Relaxed structures: Si5C3Ge2

A uniaxial stress strained Si5C3Ge2 along [001]. Positive strain is tensile. Indices refer to the conventional cell of the ordered crystal (I-4m2). The atoms and the rest of the lattice relaxed, so that the only stress is the imposed one.

Si5C3Ge2 (I-4m2), +1.2% uniaxial strain along [001], relaxed in PBEsol (VASP):
{"group": "I-4m2", "cell": {"a": 3.294, "c": 25.459}, "sites": [["C", "2b", 0, 0, 0.5], ["C", "4e", 0, 0, 0.2909], ["Ge", "4e", 0, 0, 0.1042], ["Si", "2c", 0, 0.5, 0.25], ["Si", "4f", 0, 0.5, 0.0393], ["Si", "4f", 0, 0.5, 0.6691]]}

Si5C3Ge2 (I-4m2), +2.4% uniaxial strain along [001], relaxed in PBEsol (VASP):
{"group": "I-4m2", "cell": {"a": 3.279, "c": 25.761}, "sites": [["C", "2a", 0, 0, 0], ["C", "4e", 0, 0, 0.2091], ["Ge", "4e", 0, 0, 0.3958], ["Si", "2d", 0, 0.5, 0.75], ["Si", "4f", 0, 0.5, 0.1692], ["Si", "4f", 0, 0.5, 0.5392]]}

Si5C3Ge2 (I-4m2), +3.6% uniaxial strain along [001], relaxed in PBEsol (VASP):
{"group": "I-4m2", "cell": {"a": 3.267, "c": 26.063}, "sites": [["C", "2b", 0, 0, 0.5], ["C", "4e", 0, 0, 0.2909], ["Ge", "4e", 0, 0, 0.1043], ["Si", "2c", 0, 0.5, 0.25], ["Si", "4f", 0, 0.5, 0.0391], ["Si", "4f", 0, 0.5, 0.6694]]}

Si5C3Ge2 (I-4m2), +3.6% uniaxial strain along [001], other dimensions held, relaxed in PBEsol (VASP):
{"group": "I-4m2", "cell": {"a": 3.308, "c": 26.063}, "sites": [["C", "2a", 0, 0, 0], ["C", "4e", 0, 0, 0.2092], ["Ge", "4e", 0, 0, 0.3957], ["Si", "2d", 0, 0.5, 0.75], ["Si", "4f", 0, 0.5, 0.1692], ["Si", "4f", 0, 0.5, 0.5392]]}
